Relaxed structures from a DFT study of Er on Al's site in AlN (P63mc); neutral

They can include metastable forms, forms that only their symmetry keeps from distorting, and reference structures, such as a clean host or a free molecule. Many lattices were held, and may come from another functional.

A supercell with the defect (35 Al, 1 Er and 36 N atoms), relaxed in r2SCAN:
72
Lattice="9.3154 0 0 4.6577 8.0673 0 0 0 9.952" pbc="T T T"
Al 3.145 1.779 0.004
Al 6.17 1.779 0.004
Al 4.658 4.482 0.004
Al 7.755 4.524 0.004
Al 10.876 4.524 0.004
Al 6.243 7.144 0.004
Al 12.388 7.144 0.004
N 3.096 1.787 1.91
N 6.214 1.787 1.91
N 4.655 4.48 1.898
N 7.767 4.476 1.91
N 10.859 4.476 1.91
N 6.208 7.177 1.91
N 9.313 7.169 1.896
N 12.418 7.177 1.91
N 9.313 1.791 2.141
Al 4.657 0.892 2.491
Al 3.105 3.585 2.49
Al 6.21 3.585 2.49
Al 4.657 6.274 2.49
Al 7.766 6.276 2.491
Al 10.864 6.276 2.491
Al 1.57 0.886 2.569
Al 7.745 0.886 2.569
Al 9.315 3.605 2.569
N 4.66 0.895 4.383
N 3.111 3.59 4.384
N 6.209 3.59 4.384
N 4.66 6.273 4.384
N 7.768 6.279 4.383
N 10.867 6.279 4.383
N 1.571 0.889 4.454
N 7.749 0.889 4.454
N 9.318 3.607 4.454
Al 3.122 1.801 4.985
Al 6.193 1.801 4.985
Al 9.315 1.793 4.999
Al 4.658 4.482 4.983
Al 7.748 4.493 4.985
Al 10.883 4.493 4.985
Al 6.212 7.152 4.985
Al 9.316 7.171 4.982
Al 12.419 7.153 4.985
N 3.124 1.805 6.863
N 6.186 1.805 6.863
N 9.313 1.791 6.944
N 4.655 4.48 6.885
N 7.737 4.492 6.863
N 10.888 4.491 6.863
N 6.206 7.143 6.863
N 12.419 7.143 6.863
N 9.313 7.169 6.883
Al 1.6 0.868 7.421
Al 7.714 0.868 7.421
Al 9.315 3.641 7.421
Al 4.657 0.898 7.475
Al 3.106 3.586 7.47
Al 6.208 3.586 7.47
Al 4.657 6.273 7.47
Al 7.761 6.273 7.475
Al 10.869 6.273 7.475
N 1.753 0.784 9.277
N 7.567 0.784 9.277
N 9.317 3.816 9.277
N 4.66 0.896 9.367
N 3.101 3.584 9.376
N 6.219 3.584 9.376
N 4.66 6.284 9.376
N 7.768 6.278 9.367
N 10.868 6.278 9.367
Er 9.315 1.793 9.92
Al 9.315 7.171 9.947

A supercell with the defect (95 Al, 1 Er and 96 N atoms), relaxed in r2SCAN:
192
Lattice="12.4205 0 0 6.2102 10.7565 0 0 0 14.928" pbc="T T T"
Al 3.167 1.777 0.003
Al 6.21 1.797 0.014
Al 9.253 1.777 0.004
Al 4.659 4.482 0.007
Al 7.762 4.482 0.007
Al 10.851 4.543 0.003
Al 13.99 4.543 0.003
Al 6.21 7.171 0.007
Al 9.312 7.169 0.014
Al 12.42 7.177 0.002
Al 15.529 7.169 0.014
Al 7.808 9.815 0.003
Al 17.033 9.814 0.003
Al 10.873 9.857 0.002
Al 13.967 9.857 0.002
N 3.104 1.79 1.909
N 6.21 1.795 1.913
N 9.315 1.789 1.909
N 4.656 4.481 1.907
N 7.764 4.48 1.907
N 10.87 4.482 1.909
N 13.97 4.482 1.909
N 6.21 7.173 1.907
N 9.313 7.169 1.913
N 12.42 7.169 1.906
N 15.527 7.169 1.913
N 7.765 9.862 1.909
N 10.867 9.86 1.906
N 13.973 9.86 1.906
N 17.075 9.862 1.909
N 12.42 1.792 2.125
Al 4.66 0.895 2.501
Al 7.76 0.895 2.501
Al 3.103 3.584 2.499
Al 6.21 3.587 2.498
Al 9.318 3.584 2.499
Al 4.659 6.274 2.498
Al 7.762 6.274 2.497
Al 10.868 6.278 2.501
Al 13.973 6.277 2.501
Al 6.21 8.967 2.499
Al 9.318 8.962 2.501
Al 12.42 8.964 2.493
Al 15.523 8.962 2.501
Al 1.573 0.885 2.558
Al 10.847 0.884 2.558
Al 12.421 3.609 2.558
N 1.573 0.885 4.441
N 4.66 0.897 4.399
N 7.762 0.897 4.399
N 10.848 0.885 4.441
N 3.104 3.585 4.401
N 6.211 3.587 4.394
N 9.318 3.585 4.401
N 12.421 3.609 4.441
N 4.659 6.275 4.394
N 7.763 6.275 4.394
N 10.867 6.276 4.399
N 13.975 6.276 4.399
N 6.211 8.967 4.401
N 9.316 8.963 4.398
N 12.421 8.964 4.391
N 15.525 8.963 4.398
Al 3.114 1.794 5.005
Al 6.21 1.794 4.984
Al 9.306 1.794 5.005
Al 12.42 1.793 4.974
Al 4.659 4.483 4.984
Al 7.762 4.482 4.984
Al 10.863 4.489 5.005
Al 13.978 4.489 5.005
Al 6.21 7.17 4.984
Al 9.314 7.17 4.984
Al 12.42 7.173 4.984
Al 15.527 7.17 4.984
Al 7.766 9.852 5.005
Al 10.869 9.859 4.984
Al 13.971 9.859 4.984
Al 17.074 9.852 5.005
N 3.108 1.794 6.898
N 6.21 1.794 6.881
N 9.311 1.794 6.898
N 12.42 1.792 6.884
N 4.659 4.483 6.879
N 7.76 4.483 6.88
N 10.865 4.484 6.898
N 13.975 4.484 6.898
N 6.21 7.168 6.879
N 9.314 7.17 6.881
N 12.42 7.172 6.88
N 15.526 7.17 6.881
N 7.763 9.856 6.898
N 10.869 9.859 6.88
N 13.971 9.859 6.88
N 17.077 9.856 6.898
Al 1.549 0.899 7.477
Al 4.662 0.894 7.472
Al 7.759 0.894 7.472
Al 10.872 0.899 7.477
Al 3.111 3.589 7.474
Al 6.21 3.587 7.471
Al 9.309 3.589 7.474
Al 12.42 3.581 7.477
Al 4.659 6.274 7.471
Al 7.762 6.274 7.471
Al 10.868 6.279 7.472
Al 13.973 6.279 7.472
Al 6.21 8.957 7.474
Al 9.32 8.961 7.472
Al 12.42 8.964 7.473
Al 15.521 8.961 7.472
N 1.549 0.899 9.384
N 4.663 0.893 9.364
N 7.758 0.893 9.364
N 10.872 0.899 9.384
N 3.113 3.59 9.363
N 6.211 3.587 9.368
N 9.309 3.59 9.363
N 12.421 3.582 9.384
N 4.659 6.275 9.368
N 7.763 6.275 9.368
N 10.869 6.281 9.365
N 13.973 6.281 9.364
N 6.211 8.956 9.363
N 9.322 8.962 9.364
N 12.421 8.964 9.37
N 15.52 8.962 9.364
Al 3.116 1.798 9.943
Al 9.305 1.798 9.943
Al 10.859 4.489 9.944
Al 13.983 4.488 9.943
Al 7.764 9.849 9.943
Al 17.077 9.849 9.943
Al 6.21 1.793 9.956
Al 12.42 1.793 9.989
Al 4.66 4.483 9.961
Al 7.76 4.483 9.961
Al 6.21 7.168 9.961
Al 9.315 7.171 9.956
Al 12.42 7.172 9.959
Al 15.526 7.171 9.956
Al 10.869 9.859 9.959
Al 13.972 9.859 9.959
N 3.128 1.802 11.83
N 6.21 1.796 11.85
N 9.292 1.802 11.83
N 10.847 4.496 11.83
N 13.993 4.496 11.83
N 9.312 7.169 11.85
N 15.529 7.168 11.85
N 7.765 9.835 11.83
N 17.075 9.835 11.83
N 12.42 1.792 11.932
N 4.66 4.483 11.86
N 7.759 4.483 11.86
N 6.21 7.167 11.859
N 12.42 7.17 11.858
N 10.867 9.86 11.858
N 13.972 9.86 11.858
Al 1.61 0.864 12.403
Al 4.667 0.897 12.444
Al 7.753 0.897 12.444
Al 10.81 0.863 12.402
Al 3.107 3.586 12.438
Al 6.21 3.585 12.447
Al 9.314 3.586 12.438
Al 12.421 3.651 12.403
Al 4.657 6.275 12.447
Al 7.763 6.275 12.447
Al 10.862 6.282 12.445
Al 13.979 6.282 12.444
Al 6.21 8.962 12.438
Al 9.319 8.955 12.445
Al 12.42 8.964 12.449
Al 15.522 8.955 12.444
N 1.769 0.773 14.259
N 10.653 0.772 14.259
N 4.699 0.892 14.342
N 7.722 0.892 14.342
N 3.1 3.583 14.347
N 6.211 3.588 14.348
N 9.322 3.582 14.347
N 12.421 3.835 14.259
N 4.66 6.274 14.348
N 7.762 6.274 14.348
N 10.851 6.312 14.342
N 13.99 6.313 14.342
N 9.34 8.931 14.342
N 15.501 8.931 14.342
N 6.21 8.972 14.347
N 12.421 8.964 14.345
Er 12.419 1.792 14.878

A supercell with the defect (35 Al, 1 Er and 36 N atoms), relaxed in HSE06 with r2SCAN's correction to the forces for the k-mesh:
72
Lattice="9.3133 0 0 4.6567 8.0656 0 0 0 9.9491" pbc="T T T"
Al 3.145 1.778 0.004
Al 6.169 1.778 0.004
Al 4.657 4.481 0.004
Al 7.754 4.523 0.004
Al 10.873 4.523 0.004
Al 6.242 7.142 0.004
Al 12.385 7.142 0.004
N 3.095 1.786 1.91
N 6.213 1.786 1.91
N 4.654 4.479 1.898
N 7.765 4.475 1.909
N 10.856 4.475 1.91
N 6.206 7.175 1.91
N 9.311 7.167 1.896
N 12.415 7.175 1.91
N 9.311 1.79 2.136
Al 4.656 0.892 2.49
Al 3.104 3.585 2.488
Al 6.208 3.585 2.489
Al 4.656 6.273 2.488
Al 7.764 6.275 2.49
Al 10.862 6.275 2.49
Al 1.569 0.886 2.568
Al 7.744 0.886 2.568
Al 9.313 3.604 2.568
N 4.659 0.895 4.382
N 3.11 3.589 4.382
N 6.208 3.589 4.382
N 4.659 6.271 4.382
N 7.767 6.277 4.382
N 10.865 6.277 4.382
N 1.571 0.889 4.453
N 7.747 0.889 4.453
N 9.316 3.606 4.453
Al 3.122 1.8 4.983
Al 6.192 1.8 4.983
Al 9.313 1.793 4.998
Al 4.657 4.481 4.981
Al 7.746 4.492 4.983
Al 10.881 4.492 4.983
Al 6.211 7.151 4.983
Al 9.313 7.17 4.981
Al 12.416 7.151 4.983
N 3.124 1.804 6.862
N 6.185 1.804 6.862
N 9.311 1.79 6.942
N 4.654 4.479 6.883
N 7.736 4.49 6.862
N 10.886 4.49 6.862
N 6.205 7.142 6.862
N 12.416 7.142 6.862
N 9.311 7.167 6.88
Al 1.6 0.868 7.42
Al 7.712 0.868 7.42
Al 9.313 3.64 7.42
Al 4.656 0.898 7.473
Al 3.106 3.585 7.468
Al 6.207 3.585 7.468
Al 4.656 6.271 7.468
Al 7.759 6.272 7.473
Al 10.867 6.272 7.473
N 1.751 0.786 9.276
N 7.567 0.785 9.276
N 9.316 3.813 9.276
N 4.659 0.895 9.365
N 3.101 3.583 9.374
N 6.217 3.583 9.374
N 4.659 6.283 9.374
N 7.766 6.277 9.365
N 10.865 6.277 9.365
Er 9.313 1.792 9.915
Al 9.313 7.17 9.944

A supercell with the defect (35 Al, 1 Er and 36 N atoms), relaxed in PBEsol with r2SCAN's correction to the forces for the k-mesh:
72
Lattice="9.3391 0 0 4.6695 8.0879 0 0 0 9.9644" pbc="T T T"
Al 3.152 1.785 0.005
Al 6.187 1.785 0.005
Al 4.67 4.494 0.003
Al 7.775 4.533 0.005
Al 10.904 4.533 0.005
Al 6.257 7.163 0.004
Al 12.422 7.162 0.005
N 3.104 1.791 1.913
N 6.23 1.791 1.913
N 4.667 4.491 1.902
N 7.786 4.487 1.914
N 10.887 4.487 1.914
N 6.223 7.194 1.913
N 9.336 7.187 1.9
N 12.45 7.194 1.913
N 9.336 1.795 2.138
Al 4.669 0.894 2.493
Al 3.113 3.595 2.492
Al 6.225 3.594 2.492
Al 4.669 6.29 2.492
Al 7.786 6.292 2.493
Al 10.891 6.292 2.493
Al 1.574 0.888 2.569
Al 7.764 0.888 2.569
Al 9.339 3.615 2.569
N 4.672 0.897 4.389
N 3.12 3.599 4.39
N 6.225 3.599 4.39
N 4.672 6.289 4.39
N 7.789 6.295 4.389
N 10.895 6.295 4.389
N 1.576 0.892 4.461
N 7.769 0.892 4.461
N 9.342 3.616 4.461
Al 3.131 1.806 4.99
Al 6.209 1.806 4.99
Al 9.339 1.798 5.002
Al 4.67 4.494 4.989
Al 7.767 4.505 4.99
Al 10.912 4.505 4.99
Al 6.228 7.17 4.99
Al 9.339 7.19 4.988
Al 12.45 7.17 4.99
N 3.132 1.809 6.873
N 6.201 1.809 6.874
N 4.667 4.491 6.895
N 7.756 4.503 6.874
N 10.916 4.502 6.873
N 6.222 7.161 6.874
N 9.336 7.187 6.893
N 12.451 7.16 6.873
N 9.336 1.795 6.951
Al 1.603 0.872 7.428
Al 7.735 0.871 7.428
Al 9.339 3.648 7.428
Al 4.669 0.9 7.485
Al 3.114 3.595 7.48
Al 6.224 3.595 7.48
Al 4.669 6.289 7.48
Al 7.78 6.289 7.485
Al 10.897 6.289 7.485
N 1.753 0.789 9.29
N 7.591 0.789 9.29
N 9.342 3.821 9.29
N 4.672 0.898 9.381
N 3.111 3.594 9.389
N 6.234 3.594 9.389
N 4.672 6.3 9.389
N 7.788 6.294 9.381
N 10.895 6.294 9.381
Er 9.339 1.797 9.931
Al 9.339 7.189 9.959
